Relaxed structures: Al4MgZnO8

Biaxial strain was applied to Al4MgZnO8 in the (111) plane. Positive strain is tensile. The atoms and the rest of the lattice relaxed, so that the only stress is the imposed one.

Al4MgZnO8 (F-43m), -2% biaxial strain in the (111) plane, relaxed in PBE (VASP):
{"group": "R3m", "cell": {"a": 5.663, "c": 14.301}, "sites": [["Al", "3a", 0, 0, 0.3757], ["Al", "9b", 0.1675, 0.3351, 0.2081], ["Mg", "3a", 0, 0, 0.7473], ["O", "3a", 0, 0, 0.14], ["O", "3a", 0, 0, 0.6106], ["O", "9b", 0.0344, 0.5172, 0.1294], ["O", "9b", 0.1851, 0.3702, 0.9538], ["Zn", "3a", 0, 0, 0.0026]]}

Al4MgZnO8 (F-43m), -1% biaxial strain in the (111) plane, relaxed in PBE (VASP):
{"group": "R3m", "cell": {"a": 5.72, "c": 14.227}, "sites": [["Al", "3a", 0, 0, 0.6243], ["Al", "9b", 0.0018, 0.5009, 0.1253], ["Mg", "3a", 0, 0, 0.2513], ["O", "3a", 0, 0, 0.389], ["O", "3a", 0, 0, 0.8603], ["O", "9b", 0.0376, 0.5188, 0.3796], ["O", "9b", 0.1843, 0.3687, 0.2039], ["Zn", "3a", 0, 0, 0.9987]]}

Al4MgZnO8 (F-43m), +1% biaxial strain in the (111) plane, relaxed in PBE (VASP):
{"group": "R3m", "cell": {"a": 5.836, "c": 14.083}, "sites": [["Al", "3a", 0, 0, 0.6243], ["Al", "9b", 0.002, 0.501, 0.1252], ["Mg", "3a", 0, 0, 0.2487], ["O", "3a", 0, 0, 0.3883], ["O", "3a", 0, 0, 0.861], ["O", "9b", 0.039, 0.5195, 0.38], ["O", "9b", 0.1853, 0.3706, 0.2037], ["Zn", "3a", 0, 0, 0.0011]]}

Al4MgZnO8 (F-43m), +2% biaxial strain in the (111) plane, relaxed in PBE (VASP):
{"group": "R3m", "cell": {"a": 5.894, "c": 14.014}, "sites": [["Al", "3a", 0, 0, 0.3757], ["Al", "9b", 0.1677, 0.3354, 0.2081], ["Mg", "3a", 0, 0, 0.7525], ["O", "3a", 0, 0, 0.1387], ["O", "3a", 0, 0, 0.6121], ["O", "9b", 0.0383, 0.5191, 0.1297], ["O", "9b", 0.1865, 0.373, 0.9532], ["Zn", "3a", 0, 0, 0.9979]]}

Al4MgZnO8 (F-43m), +2% biaxial strain in the (111) plane, other dimensions held, relaxed in PBE (VASP):
{"group": "R3m", "cell": {"a": 5.894, "c": 14.154}, "sites": [["Al", "3a", 0, 0, 0.3757], ["Al", "9b", 0.1677, 0.3354, 0.2081], ["Mg", "3a", 0, 0, 0.7516], ["O", "3a", 0, 0, 0.1391], ["O", "3a", 0, 0, 0.6117], ["O", "9b", 0.0383, 0.5191, 0.1297], ["O", "9b", 0.1865, 0.3731, 0.9532], ["Zn", "3a", 0, 0, 0.9987]]}
